Relaxed structures from a DFT study of interstitial Li in HfO2 (P21/c)

They can include metastable forms and reference structures, such as a clean host or a free molecule. Learned potentials proposed many of the starting structures, and made any amorphous part.

A periodic cell (Hf24LiO48, charge -1), relaxed in HSE06:
73
Lattice="5.9776 -5.1817 -5.2301 5.9776 5.1817 -5.2301 3.3847 0 10.4407" pbc="T T T"
O 8.448 0.849 -7.008
Hf 10.173 -0.221 -6.728
Hf 7.302 -2.811 -6.342
Hf 7.322 2.393 -6.296
O 9.031 -1.766 -6.052
O 10.803 1.245 -5.312
O 6.249 -1.26 -5.189
O 11.338 -1.264 -5.119
O 6.205 3.946 -5.089
O 8.076 -3.517 -4.459
O 8.067 1.765 -4.415
Hf 9.78 -2.376 -4.151
Hf 9.783 2.807 -4.146
Hf 6.886 0.226 -3.74
Hf 11.99 0.223 -3.705
Hf 6.751 -4.927 -3.605
O 8.69 -0.81 -3.487
O 5.21 -3.933 -2.687
O 6.118 -1.347 -2.678
O 5.317 1.352 -2.738
O 10.443 1.351 -2.718
O 10.932 -1.343 -2.502
O 5.784 3.833 -2.485
O 7.573 -4.321 -1.792
O 2.509 0.793 -1.759
O 7.625 0.867 -1.82
O 12.737 0.864 -1.807
Hf 4.428 -0.377 -1.708
Hf 9.336 -0.223 -1.548
Hf 14.449 -0.221 -1.533
Hf 6.347 -2.759 -1.117
Hf 6.436 2.347 -1.095
O 8.159 -1.706 -0.818
O 8.166 3.451 -0.83
O 2.981 -1.64 -0.737
O 4.879 1.21 -0.126
O 9.987 1.255 -0.127
Li 2.68 0.053 0.006
O 5.416 -1.269 0.131
O 10.478 -1.253 0.094
O 7.167 -3.46 0.806
O 7.187 1.725 0.796
O 12.293 1.725 0.806
Hf 8.877 -2.376 1.046
Hf 8.909 2.803 1.073
Hf 6.001 0.222 1.513
Hf 11.118 0.215 1.511
O 7.724 -0.865 1.797
O 12.837 -0.874 1.803
O 2.62 -0.793 1.756
O 7.737 4.311 1.801
O 9.557 -3.847 2.495
O 4.429 1.343 2.498
O 9.551 1.334 2.475
O 4.899 -1.322 2.729
O 10.036 -1.344 2.681
O 10.045 3.843 2.72
O 6.748 0.873 3.41
Hf 3.329 -0.193 3.691
Hf 8.475 -0.225 3.683
Hf 5.587 -2.795 4.148
Hf 5.577 2.374 4.138
O 7.294 -1.719 4.406
O 7.302 3.454 4.414
O 9.115 -3.921 5.114
O 4.004 1.255 5.109
O 9.126 1.263 5.086
O 4.494 -1.252 5.346
O 6.308 1.736 6.038
Hf 8.074 -2.393 6.336
Hf 8.039 2.802 6.31
Hf 5.164 0.207 6.771
O 6.92 -0.821 6.941

A periodic cell (Hf24LiO48, net moment 1 μB), relaxed in HSE06:
73
Lattice="5.9776 -5.1817 -5.2301 5.9776 5.1817 -5.2301 3.3847 0 10.4407" pbc="T T T"
O 8.47 0.869 -7.01
Hf 10.192 -0.215 -6.738
Hf 7.32 -2.817 -6.319
Hf 7.327 2.406 -6.302
O 9.044 -1.741 -6.041
O 10.854 1.251 -5.316
O 6.254 -1.251 -5.157
O 11.357 -1.263 -5.115
O 6.183 3.916 -5.098
O 8.066 -3.433 -4.403
O 8.068 1.774 -4.408
Hf 9.79 -2.345 -4.138
Hf 9.81 2.803 -4.146
Hf 6.762 -4.954 -3.65
Hf 6.923 0.224 -3.748
Hf 12.01 0.216 -3.698
O 8.66 -0.809 -3.457
O 5.348 1.327 -2.757
O 5.227 -3.849 -2.674
O 10.444 1.342 -2.72
O 5.933 -1.352 -2.592
O 10.926 -1.336 -2.503
O 5.775 3.827 -2.486
O 7.589 -4.35 -1.788
O 2.561 0.82 -1.75
O 7.614 0.845 -1.808
O 12.746 0.86 -1.813
Hf 4.377 -0.284 -1.668
Hf 9.351 -0.211 -1.53
Hf 14.466 -0.225 -1.534
Hf 6.45 -2.81 -1.088
Hf 6.451 2.368 -1.093
O 8.203 -1.748 -0.836
O 3.053 -1.646 -0.768
O 8.18 3.433 -0.847
O 4.842 1.204 -0.125
O 9.993 1.256 -0.124
O 5.436 -1.272 0.087
O 10.491 -1.254 0.103
Li 2.883 0.227 0.183
O 7.2 -3.457 0.811
O 7.171 1.736 0.793
O 12.301 1.728 0.791
Hf 8.923 -2.38 1.071
Hf 8.915 2.8 1.068
Hf 6.026 0.209 1.518
Hf 11.133 0.22 1.516
O 2.641 -0.794 1.745
O 7.757 -0.854 1.776
O 12.852 -0.859 1.797
O 7.756 4.313 1.794
O 9.594 -3.853 2.497
O 4.44 1.338 2.492
O 9.561 1.343 2.479
O 4.929 -1.33 2.707
O 10.058 -1.343 2.701
O 10.069 3.848 2.714
O 6.759 0.863 3.406
Hf 3.355 -0.203 3.689
Hf 8.494 -0.213 3.674
Hf 5.597 -2.805 4.136
Hf 5.584 2.368 4.134
O 7.317 -1.727 4.386
O 7.299 3.447 4.408
O 9.091 -3.916 5.1
O 4.02 1.246 5.109
O 9.146 1.26 5.089
O 4.5 -1.255 5.331
O 6.32 1.717 6.035
Hf 8.084 -2.401 6.272
Hf 8.031 2.799 6.301
Hf 5.165 0.197 6.759
O 6.908 -0.873 6.982

A periodic cell (Hf24LiO48, charge +1), relaxed in DD-RSH-CAM:
73
Lattice="5.9776 -5.1817 -5.2301 5.9776 5.1817 -5.2301 3.3847 0 10.4407" pbc="T T T"
O 8.493 0.896 -7.038
Hf 10.176 -0.214 -6.736
Hf 7.315 -2.794 -6.324
Hf 7.335 2.405 -6.316
O 9.021 -1.723 -6.011
O 10.869 1.254 -5.332
O 6.238 -1.25 -5.143
O 11.333 -1.273 -5.111
O 6.226 3.942 -5.099
O 8.044 -3.491 -4.414
O 8.09 1.745 -4.44
Hf 9.786 -2.351 -4.125
Hf 9.81 2.788 -4.149
Hf 6.934 0.224 -3.746
Hf 12.012 0.206 -3.7
Hf 6.764 -4.979 -3.622
O 8.626 -0.856 -3.43
O 5.347 1.322 -2.758
O 5.283 -3.841 -2.703
O 10.446 1.33 -2.731
O 5.857 -1.369 -2.566
O 10.91 -1.335 -2.5
O 5.776 3.843 -2.483
O 7.604 -4.339 -1.799
O 2.551 0.834 -1.751
O 7.615 0.855 -1.825
O 12.749 0.87 -1.828
Hf 4.371 -0.247 -1.672
Hf 9.346 -0.207 -1.527
Hf 14.452 -0.216 -1.541
Hf 6.477 -2.81 -1.069
Hf 6.462 2.37 -1.084
O 8.193 -1.738 -0.816
O 3.07 -1.619 -0.769
O 8.173 3.445 -0.837
O 4.82 1.2 -0.121
O 10.003 1.258 -0.127
O 5.402 -1.271 0.074
O 10.483 -1.256 0.105
Li 2.91 0.218 0.179
O 7.206 -3.464 0.802
O 7.171 1.725 0.779
O 12.312 1.718 0.77
Hf 8.924 -2.379 1.077
Hf 8.911 2.799 1.067
Hf 6.037 0.201 1.522
Hf 11.14 0.216 1.509
O 7.751 -0.864 1.794
O 12.855 -0.869 1.811
O 2.63 -0.809 1.751
O 7.747 4.303 1.805
O 9.601 -3.848 2.5
O 4.454 1.333 2.49
O 9.578 1.343 2.475
O 4.917 -1.334 2.704
O 10.051 -1.332 2.708
O 10.051 3.854 2.72
O 6.765 0.873 3.396
Hf 3.364 -0.206 3.691
Hf 8.49 -0.2 3.675
Hf 5.593 -2.806 4.128
Hf 5.59 2.374 4.136
O 7.312 -1.719 4.395
O 7.309 3.457 4.422
O 9.133 -3.923 5.113
O 4.032 1.249 5.107
O 9.168 1.273 5.084
O 4.492 -1.255 5.334
O 6.332 1.71 6.029
Hf 8.055 -2.394 6.252
Hf 8.033 2.802 6.287
Hf 5.159 0.2 6.757
O 6.892 -0.885 7.002

A periodic cell (Hf24LiO48, net moment 1 μB), relaxed in DD-RSH-CAM:
73
Lattice="5.9776 -5.1817 -5.2301 5.9776 5.1817 -5.2301 3.3847 0 10.4407" pbc="T T T"
O 8.481 0.887 -7.03
Hf 10.202 -0.206 -6.74
Hf 7.332 -2.807 -6.313
Hf 7.333 2.401 -6.309
O 9.033 -1.713 -6.025
O 10.873 1.258 -5.312
O 6.247 -1.259 -5.147
O 11.351 -1.264 -5.112
O 6.168 3.905 -5.112
O 8.075 -3.429 -4.422
O 8.08 1.758 -4.429
Hf 9.786 -2.347 -4.139
Hf 9.809 2.8 -4.142
Hf 6.927 0.214 -3.746
Hf 12.011 0.211 -3.695
Hf 6.749 -4.962 -3.641
O 8.644 -0.828 -3.432
O 5.351 1.308 -2.764
O 5.208 -3.826 -2.655
O 10.453 1.34 -2.72
O 5.887 -1.353 -2.558
O 10.912 -1.329 -2.493
O 5.755 3.808 -2.485
O 7.609 -4.32 -1.807
O 2.58 0.84 -1.765
O 7.626 0.866 -1.828
O 12.76 0.878 -1.835
Hf 4.368 -0.258 -1.663
Hf 9.346 -0.207 -1.525
Hf 14.463 -0.227 -1.536
Hf 6.469 -2.816 -1.073
Hf 6.453 2.366 -1.095
O 8.19 -1.73 -0.81
O 3.06 -1.617 -0.762
O 8.169 3.454 -0.834
O 4.852 1.203 -0.133
O 10.004 1.259 -0.126
O 5.403 -1.276 0.076
O 10.48 -1.257 0.112
Li 2.836 0.222 0.181
O 7.22 -3.48 0.793
O 7.184 1.716 0.775
O 12.314 1.707 0.768
Hf 8.93 -2.382 1.078
Hf 8.912 2.797 1.065
Hf 6.031 0.206 1.518
Hf 11.14 0.219 1.517
O 2.65 -0.795 1.745
O 7.744 -0.878 1.798
O 12.847 -0.874 1.811
O 7.747 4.294 1.812
O 9.622 -3.86 2.493
O 4.46 1.338 2.485
O 9.572 1.341 2.473
O 4.922 -1.329 2.709
O 10.045 -1.338 2.71
O 10.064 3.85 2.72
O 6.772 0.88 3.385
Hf 3.354 -0.2 3.679
Hf 8.49 -0.213 3.679
Hf 5.602 -2.804 4.136
Hf 5.587 2.369 4.128
O 7.304 -1.706 4.407
O 7.28 3.465 4.424
O 9.085 -3.91 5.088
O 4.028 1.248 5.101
O 9.17 1.256 5.082
O 4.493 -1.259 5.337
O 6.331 1.693 6.015
Hf 8.091 -2.416 6.266
Hf 8.03 2.797 6.296
Hf 5.17 0.189 6.752
O 6.902 -0.897 7.012

A periodic cell (Hf24LiO48, net moment 1 μB), relaxed in DD-RSH-CAM:
73
Lattice="5.9776 -5.1817 -5.2301 5.9776 5.1817 -5.2301 3.3847 0 10.4407" pbc="T T T"
O 8.483 0.886 -7.034
Hf 10.179 -0.212 -6.736
Hf 7.324 -2.809 -6.335
Hf 7.339 2.407 -6.297
O 9.033 -1.735 -6.025
O 10.842 1.253 -5.324
O 6.242 -1.255 -5.176
O 11.339 -1.27 -5.111
O 6.204 3.937 -5.088
O 8.06 -3.491 -4.427
O 8.085 1.754 -4.426
Hf 9.792 -2.351 -4.132
Hf 9.799 2.795 -4.143
Hf 6.917 0.22 -3.746
Hf 12.01 0.218 -3.704
Hf 6.775 -4.968 -3.626
O 8.664 -0.826 -3.453
O 5.354 1.336 -2.752
O 5.269 -3.878 -2.716
O 10.456 1.34 -2.724
O 6.017 -1.347 -2.648
O 10.921 -1.338 -2.498
O 5.78 3.844 -2.481
O 7.588 -4.326 -1.803
O 2.538 0.81 -1.751
O 7.626 0.865 -1.825
O 12.752 0.874 -1.827
Hf 4.405 -0.339 -1.69
Hf 9.343 -0.213 -1.535
Hf 14.452 -0.218 -1.537
Hf 6.407 -2.777 -1.095
Hf 6.446 2.356 -1.087
O 8.177 -1.717 -0.813
O 8.167 3.449 -0.83
O 3.01 -1.621 -0.721
O 4.843 1.196 -0.11
O 10.003 1.258 -0.127
O 5.415 -1.269 0.121
O 10.48 -1.256 0.102
Li 2.925 0.217 0.153
O 7.195 -3.469 0.791
O 7.18 1.721 0.782
O 12.315 1.712 0.775
Hf 8.903 -2.379 1.061
Hf 8.91 2.799 1.071
Hf 6.026 0.211 1.528
Hf 11.135 0.214 1.511
O 7.741 -0.869 1.802
O 12.847 -0.876 1.814
O 2.637 -0.791 1.759
O 7.742 4.301 1.811
O 9.589 -3.85 2.495
O 4.449 1.341 2.499
O 9.572 1.335 2.471
O 4.904 -1.325 2.727
O 10.05 -1.341 2.694
O 10.044 3.848 2.726
O 6.768 0.878 3.402
Hf 3.345 -0.195 3.701
Hf 8.494 -0.211 3.674
Hf 5.592 -2.799 4.136
Hf 5.589 2.373 4.141
O 7.307 -1.719 4.402
O 7.302 3.461 4.427
O 9.14 -3.924 5.112
O 4.028 1.252 5.111
O 9.156 1.268 5.085
O 4.49 -1.255 5.348
O 6.329 1.712 6.031
Hf 8.07 -2.395 6.272
Hf 8.037 2.796 6.303
Hf 5.168 0.202 6.774
O 6.905 -0.878 6.978

A periodic cell (Hf24LiO48, charge -1), relaxed in DD-RSH-CAM:
73
Lattice="5.9776 -5.1817 -5.2301 5.9776 5.1817 -5.2301 3.3847 0 10.4407" pbc="T T T"
O 8.459 0.862 -7.025
Hf 10.171 -0.222 -6.727
Hf 7.299 -2.81 -6.336
Hf 7.325 2.393 -6.302
O 9.019 -1.753 -6.034
O 10.816 1.243 -5.315
O 6.237 -1.261 -5.183
O 11.327 -1.269 -5.113
O 6.196 3.941 -5.084
O 8.08 -3.528 -4.47
O 8.081 1.749 -4.437
Hf 9.777 -2.38 -4.151
Hf 4.685 -2.395 -4.099
Hf 9.785 2.803 -4.147
Hf 6.898 0.223 -3.746
Hf 11.994 0.22 -3.705
Hf 6.755 -4.932 -3.608
O 8.681 -0.827 -3.468
O 5.227 -3.942 -2.69
O 6.103 -1.329 -2.666
O 5.334 1.346 -2.748
O 10.454 1.347 -2.725
O 10.921 -1.342 -2.494
O 5.775 3.833 -2.48
O 7.585 -4.304 -1.813
O 2.509 0.801 -1.766
O 7.64 0.889 -1.845
O 12.749 0.881 -1.826
Hf 4.415 -0.374 -1.705
Hf 9.335 -0.22 -1.547
Hf 14.448 -0.217 -1.531
Hf 6.35 -2.759 -1.117
Hf 6.44 2.348 -1.095
O 8.146 -1.686 -0.801
O 8.155 3.468 -0.817
O 2.971 -1.626 -0.724
O 4.893 1.212 -0.128
O 9.999 1.258 -0.132
Li 2.66 0.044 -0.001
O 5.397 -1.269 0.135
O 10.466 -1.257 0.1
O 7.177 -3.477 0.785
O 7.201 1.706 0.775
O 12.302 1.708 0.791
Hf 8.874 -2.377 1.047
Hf 8.906 2.803 1.071
Hf 6.007 0.22 1.512
Hf 11.121 0.212 1.512
O 7.712 -0.884 1.817
O 12.827 -0.89 1.822
O 2.62 -0.8 1.761
O 7.727 4.294 1.82
O 9.565 -3.846 2.49
O 4.442 1.339 2.493
O 9.562 1.333 2.467
O 4.89 -1.324 2.736
O 10.025 -1.34 2.689
O 10.036 3.847 2.725
O 6.761 0.893 3.392
Hf 3.328 -0.191 3.689
Hf 8.47 -0.225 3.684
Hf 5.594 -2.794 4.148
Hf 5.582 2.376 4.139
O 7.282 -1.7 4.424
O 7.29 3.473 4.435
O 9.12 -3.922 5.116
O 4.014 1.258 5.101
O 9.139 1.265 5.08
O 4.482 -1.254 5.353
O 6.317 1.723 6.024
Hf 8.035 2.801 6.31
Hf 5.164 0.208 6.771
O 6.912 -0.826 6.953
